Relaxed structures: Ca3ZnO

In Ca3ZnO, every Ca atom was replaced by Mg, Sr or Ba. Each began in the structure of Ca3ZnO, and the atoms and the lattice relaxed within its symmetry.

Ca3ZnO (Pm-3m), relaxed in AM05 (VASP):
{"group": "Pm-3m", "cell": {"a": 4.789}, "sites": [["Ca", "3c", 0, 0.5, 0.5], ["O", "1b", 0.5, 0.5, 0.5], ["Zn", "1a", 0, 0, 0]]}

Mg3ZnO (Pm-3m), relaxed in PBEsol (our DFT code):
{"group": "Pm-3m", "cell": {"a": 4.229}, "sites": [["Mg", "3c", 0, 0.5, 0.5], ["O", "1b", 0.5, 0.5, 0.5], ["Zn", "1a", 0, 0, 0]]}

Mg3ZnO (Pm-3m), relaxed in r2SCAN-L (VASP):
{"group": "Pm-3m", "cell": {"a": 4.202}, "sites": [["Mg", "3c", 0, 0.5, 0.5], ["O", "1b", 0.5, 0.5, 0.5], ["Zn", "1a", 0, 0, 0]]}

Mg3ZnO (Pm-3m), relaxed in HSE06 (our DFT code):
{"group": "Pm-3m", "cell": {"a": 4.244}, "sites": [["Mg", "3c", 0, 0.5, 0.5], ["O", "1b", 0.5, 0.5, 0.5], ["Zn", "1a", 0, 0, 0]]}

Sr3ZnO (Pm-3m), unstable to distortion according to a learned potential, relaxed in r2SCAN-L (VASP):
{"group": "Pm-3m", "cell": {"a": 5.154}, "sites": [["O", "1b", 0.5, 0.5, 0.5], ["Sr", "3c", 0, 0.5, 0.5], ["Zn", "1a", 0, 0, 0]]}

Sr3ZnO (Pm-3m), unstable to distortion according to a learned potential, relaxed in HSE06 (our DFT code):
{"group": "Pm-3m", "cell": {"a": 5.19}, "sites": [["O", "1b", 0.5, 0.5, 0.5], ["Sr", "3c", 0, 0.5, 0.5], ["Zn", "1a", 0, 0, 0]]}

Ba3ZnO (Pm-3m), unstable to distortion according to a learned potential, relaxed in AM05 (VASP):
{"group": "Pm-3m", "cell": {"a": 5.403}, "sites": [["Ba", "3c", 0, 0.5, 0.5], ["O", "1b", 0.5, 0.5, 0.5], ["Zn", "1a", 0, 0, 0]]}

Ba3ZnO (Pm-3m), unstable to distortion according to a learned potential, relaxed in r2SCAN-L (VASP):
{"group": "Pm-3m", "cell": {"a": 5.448}, "sites": [["Ba", "3c", 0, 0.5, 0.5], ["O", "1b", 0.5, 0.5, 0.5], ["Zn", "1a", 0, 0, 0]]}

Ba3ZnO (Pm-3m), unstable to distortion according to a learned potential, relaxed in HSE06 (our DFT code):
{"group": "Pm-3m", "cell": {"a": 5.485}, "sites": [["Ba", "3c", 0, 0.5, 0.5], ["O", "1b", 0.5, 0.5, 0.5], ["Zn", "1a", 0, 0, 0]]}

Ba3ZnO (Pm-3m), held on the lattice of Ca3ZnO, relaxed in r2SCAN (our DFT code):
{"group": "Pm-3m", "cell": {"a": 4.803}, "sites": [["Ba", "3c", 0, 0.5, 0.5], ["O", "1b", 0.5, 0.5, 0.5], ["Zn", "1a", 0, 0, 0]]}

Ba3ZnO (Pm-3m), held on the lattice of Ca3ZnO, relaxed in PBEsol (our DFT code):
{"group": "Pm-3m", "cell": {"a": 4.765}, "sites": [["Ba", "3c", 0, 0.5, 0.5], ["O", "1b", 0.5, 0.5, 0.5], ["Zn", "1a", 0, 0, 0]]}

Ba3ZnO (Pm-3m), held on the lattice of Ca3ZnO, relaxed in r2SCAN-L (VASP):
{"group": "Pm-3m", "cell": {"a": 4.791}, "sites": [["Ba", "3c", 0, 0.5, 0.5], ["O", "1b", 0.5, 0.5, 0.5], ["Zn", "1a", 0, 0, 0]]}

Ba3ZnO (Pm-3m), held on the lattice of Ca3ZnO, relaxed in HSE06 (our DFT code):
{"group": "Pm-3m", "cell": {"a": 4.84}, "sites": [["Ba", "3c", 0, 0.5, 0.5], ["O", "1b", 0.5, 0.5, 0.5], ["Zn", "1a", 0, 0, 0]]}
